Relaxed structures: ZnGa2O4

The amount of N in ZnGa2O4 was varied, by putting it in place of one O atom in cells of 28 and 14 atoms. In each cell the atoms and the lattice relaxed.

N substituting for O in ZnGa2O4 (Fd-3m), 6.25% N, spin-polarized, relaxed in PBE (VASP):
28
Lattice="-4.2306 0 4.2306 -4.2324 0.0137 -4.2324 0.0137 -8.498 0.0137" pbc="T T T"
Zn -4.231 0.011 -4.231
N -3.254 -5.205 -3.254
Ga -5.273 -5.296 -3.159
Ga -3.177 -3.181 -3.177
O -5.38 -7.336 -3.058
O -3.077 -1.165 -3.077
Zn -2.138 -6.353 -2.138
O -1.157 -1.153 -1.157
O -7.289 -7.336 -1.149
O -5.364 -5.401 -1.134
Ga -1.056 -3.175 -1.056
O -3.072 -3.073 -1.143
Ga -3.172 -1.056 -1.056
Ga -5.273 -7.432 -1.042
Ga -7.39 -5.296 -1.043
O -0.963 -5.217 -0.963
O -5.19 -0.952 -0.96
O -3.252 -7.536 -0.942
Zn -4.209 -4.238 0.022
O -5.173 -7.536 0.978
O -0.98 -3.269 0.953
O -3.273 -0.959 0.957
Ga -3.157 -7.442 1.073
Ga -5.287 -1.056 1.059
O -3.051 -5.411 1.18
O -5.374 -3.073 1.159
Zn -2.118 -2.111 2.113
O -3.278 -3.269 3.25

N substituting for O in ZnGa2O4 (Fd-3m), 12.5% N, spin-polarized, relaxed in PBE (VASP):
14
Lattice="0 4.2335 4.2335 4.2513 -0.0178 4.2513 4.2335 4.2335 0" pbc="T T T"
Zn 2.09 2.144 2.09
Ga 5.304 3.163 3.196
Ga 3.178 5.289 3.178
O 3.267 3.268 3.267
O 5.199 5.2 3.267
Zn 4.244 8.457 4.244
N 5.215 3.252 5.215
O 3.267 5.2 5.199
Ga 3.196 3.163 5.304
Ga 5.304 5.271 5.304
O 7.332 5.368 5.408
O 5.411 7.289 5.411
O 5.408 5.368 7.332
O 7.332 7.293 7.332
